Relaxed structures: Ti6Co7

Films of Ti6Co7 with (10-11) faces were cut to different thicknesses. Each has the bulk's composition, and bare surfaces. The in-plane lattice was held at the bulk's, and all atoms relaxed.

Ti6Co7 (R-3m), spin-polarized, relaxed in PBEsol:
{"group": "R-3m", "cell": {"a": 4.727, "c": 25.138}, "sites": [["Co", "3a", 0, 0, 0], ["Co", "18h", 0.0003, 0.5001, 0.5909], ["Ti", "6c", 0, 0, 0.1661], ["Ti", "6c", 0, 0, 0.3446], ["Ti", "6c", 0, 0, 0.4489]]}

The (10-11) surface of Ti6Co7 (R-3m), 4.0 Å film, spin-polarized, relaxed in r2SCAN (doubtful):
13
Lattice="9.1128 0.0683 0 -1.2754 4.5818 0 0 0 16.6277" pbc="T T F"
Ti 4.477 3.715 6.532
Co 6.299 1.754 6.556
Ti 7.265 4.491 7.078
Ti 3.656 1.018 7.572
Co 1.163 1.555 8.14
Co 0.523 3.852 8.14
Co 7.818 2.176 8.314
Co 6.001 0.433 8.488
Co 5.361 2.73 8.488
Ti 2.867 3.267 9.055
Ti 7.097 4.444 9.55
Ti 2.047 0.57 10.096
Co 0.224 2.531 10.072

The (10-11) surface of Ti6Co7 (R-3m), 4.0 Å film, spin-polarized, relaxed in PBEsol:
13
Lattice="8.8125 -0.0001 0 -1.2676 4.5535 0 0 0 16.6277" pbc="T T F"
Co 6.094 1.696 6.545
Ti 4.346 3.663 6.569
Ti 6.984 4.397 7.083
Ti 3.52 0.98 7.611
Co 1.103 1.541 8.201
Co 0.473 3.804 8.201
Co 7.545 2.1 8.314
Co 5.804 0.397 8.426
Co 5.174 2.659 8.426
Ti 2.758 3.221 9.016
Ti 6.839 4.357 9.544
Ti 1.931 0.538 10.058
Co 0.184 2.504 10.082

The (10-11) surface of Ti6Co7 (R-3m), 8.1 Å film, spin-polarized, relaxed in r2SCAN (doubtful):
26
Lattice="9.1128 0.0683 0 -1.2754 4.5818 0 0 0 20.6678" pbc="T T F"
Co 5.954 1.657 6.627
Ti 4.221 3.643 6.594
Ti 7.104 4.446 7.134
Ti 3.622 1.008 7.576
Co 1.103 1.564 7.947
Co 0.477 3.813 7.947
Co 7.829 2.179 8.27
Co 6.156 0.457 8.597
Co 5.507 2.789 8.597
Ti 2.818 3.253 8.999
Ti 7.323 4.507 9.786
Co 0.31 2.555 10.001
Ti 2.02 0.562 10.159
Ti 4.485 1.248 10.508
Co 4.92 3.838 10.666
Ti 7.019 1.954 10.882
Ti 2.411 3.14 11.668
Co 0.349 1.353 12.071
Co -0.277 3.604 12.071
Co 6.513 4.282 12.397
Co 5.402 0.247 12.721
Co 4.753 2.58 12.721
Ti 2.883 0.802 13.092
Ti 7.238 2.015 13.534
Co 0.551 0.153 14.041
Ti 1.008 2.749 14.074

The (10-11) surface of Ti6Co7 (R-3m), 8.1 Å film, spin-polarized, relaxed in PBEsol:
26
Lattice="8.8125 -0.0001 0 -1.2676 4.5535 0 0 0 20.6678" pbc="T T F"
Co 5.771 1.606 6.662
Ti 4.265 3.641 6.733
Ti 6.931 4.383 7.131
Ti 3.533 0.983 7.618
Co 1.044 1.515 8.047
Co 0.41 3.796 8.047
Co 7.569 2.107 8.271
Co 5.957 0.438 8.635
Co 5.327 2.703 8.635
Ti 2.673 3.197 8.982
Ti 6.966 4.392 9.763
Co 0.317 2.541 9.991
Ti 1.923 0.535 10.151
Ti 4.354 1.212 10.517
Co 4.693 3.76 10.677
Ti 6.857 1.909 10.905
Ti 2.337 3.104 11.685
Co 0.32 1.309 12.033
Co -0.317 3.598 12.033
Co 6.253 4.194 12.397
Co 5.233 0.232 12.621
Co 4.6 2.505 12.621
Ti 2.745 0.764 13.05
Ti 6.891 1.918 13.537
Ti 0.744 2.66 13.935
Co 0.506 0.141 14.006

The (10-11) surface of Ti6Co7 (R-3m), 12.1 Å film, spin-polarized, relaxed in r2SCAN (doubtful):
39
Lattice="9.1128 0.0683 0 -1.2754 4.5818 0 0 0 24.708" pbc="T T F"
Co 5.915 1.647 6.621
Ti 4.171 3.63 6.597
Ti 7.067 4.436 7.13
Ti 3.569 0.994 7.549
Co 1.057 1.55 7.929
Co 0.43 3.801 7.929
Co 7.787 2.168 8.303
Co 6.123 0.445 8.589
Co 5.472 2.783 8.589
Ti 2.755 3.235 8.993
Ti 7.282 4.495 9.751
Co 0.305 2.553 10.006
Ti 1.999 0.557 10.11
Ti 4.472 1.245 10.453
Co 4.876 3.826 10.654
Ti 7.022 1.955 10.935
Ti 2.376 3.13 11.689
Co 0.338 1.333 12.013
Co -0.297 3.615 12.013
Co 6.524 4.284 12.354
Co 5.508 0.304 12.695
Co 4.873 2.585 12.695
Ti 2.835 0.789 13.019
Ti 7.301 2.032 13.773
Co 0.334 0.093 14.054
Ti 0.738 2.674 14.255
Ti 3.211 3.362 14.598
Co 4.906 1.366 14.702
Ti 5.766 4.073 14.957
Ti 2.456 0.684 15.715
Co -0.262 1.136 16.119
Co -0.913 3.474 16.119
Co 6.537 1.82 16.406
Co 4.78 0.118 16.779
Co 4.154 2.369 16.779
Ti 1.641 2.925 17.159
Ti 5.98 4.133 17.578
Ti 1.039 0.289 18.111
Co 8.408 2.341 18.087

The (10-11) surface of Ti6Co7 (R-3m), 12.1 Å film, spin-polarized, relaxed in PBEsol:
39
Lattice="8.8125 -0.0001 0 -1.2676 4.5535 0 0 0 24.708" pbc="T T F"
Co 5.747 1.6 6.664
Ti 4.241 3.634 6.759
Ti 6.914 4.378 7.112
Ti 3.527 0.982 7.638
Co 1.043 1.513 8.025
Co 0.407 3.797 8.025
Co 7.568 2.107 8.253
Co 5.965 0.442 8.643
Co 5.336 2.704 8.643
Ti 2.667 3.196 9.008
Ti 6.965 4.392 9.737
Co 0.294 2.535 9.969
Ti 1.923 0.535 10.149
Ti 4.369 1.216 10.527
Co 4.671 3.753 10.681
Ti 6.867 1.911 10.965
Ti 2.305 3.095 11.692
Co 0.349 1.318 12.007
Co -0.287 3.605 12.007
Co 6.277 4.201 12.354
Co 5.297 0.242 12.701
Co 4.66 2.529 12.701
Ti 2.705 0.753 13.016
Ti 6.956 1.936 13.743
Co 0.339 0.094 14.027
Ti 0.641 2.632 14.181
Ti 3.087 3.313 14.559
Co 4.716 1.313 14.739
Ti 5.59 4.009 14.971
Ti 2.342 0.652 15.7
Co 8.487 1.144 16.065
Co 7.857 3.406 16.065
Co 6.254 1.741 16.455
Co 4.603 0.051 16.683
Co 3.967 2.335 16.683
Ti 1.483 2.866 17.07
Ti 5.641 4.023 17.596
Ti 0.769 0.214 17.95
Co 8.075 2.248 18.044
